Relaxed structures: HfSnO4

In HfSnO4, every Hf atom was replaced by Ge or Zr. Each began in the structure of HfSnO4, and the atoms and the lattice relaxed within its symmetry.

HfSnO4 (Cmmm), relaxed in LDA (ABINIT):
{"group": "Cmmm", "cell": {"a": 6.703, "b": 6.755, "c": 3.167}, "sites": [["Hf", "2a", 0, 0, 0], ["O", "4h", 0.1938, 0, 0.5], ["O", "4i", 0, 0.3044, 0], ["Sn", "2c", 0, 0.5, 0.5]]}

ZrSnO4 (Cmmm), relaxed in PBEsol (VASP):
{"group": "Cmmm", "cell": {"a": 6.805, "b": 6.871, "c": 3.215}, "sites": [["O", "4h", 0.1953, 0, 0.5], ["O", "4i", 0, 0.3065, 0], ["Sn", "2c", 0, 0.5, 0.5], ["Zr", "2a", 0, 0, 0]]}

ZrSnO4 (Cmmm), relaxed in LDA (ABINIT):
{"group": "Cmmm", "cell": {"a": 6.743, "b": 6.807, "c": 3.193}, "sites": [["O", "4h", 0.1956, 0, 0.5], ["O", "4i", 0, 0.3066, 0], ["Sn", "2c", 0, 0.5, 0.5], ["Zr", "2a", 0, 0, 0]]}

GeSnO4 (Cmmm), held on the lattice of HfSnO4, relaxed in PBEsol (VASP):
{"group": "Cmmm", "cell": {"a": 6.774, "b": 6.825, "c": 3.195}, "sites": [["Ge", "2a", 0, 0, 0], ["O", "4h", 0.1801, 0, 0.5], ["O", "4i", 0, 0.2967, 0], ["Sn", "2c", 0, 0.5, 0.5]]}

GeSnO4 (Cmmm), held on the lattice of HfSnO4, relaxed in LDA (ABINIT):
{"group": "Cmmm", "cell": {"a": 6.703, "b": 6.754, "c": 3.167}, "sites": [["Ge", "2a", 0, 0, 0], ["O", "4h", 0.1802, 0, 0.5], ["O", "4i", 0, 0.2959, 0], ["Sn", "2c", 0, 0.5, 0.5]]}
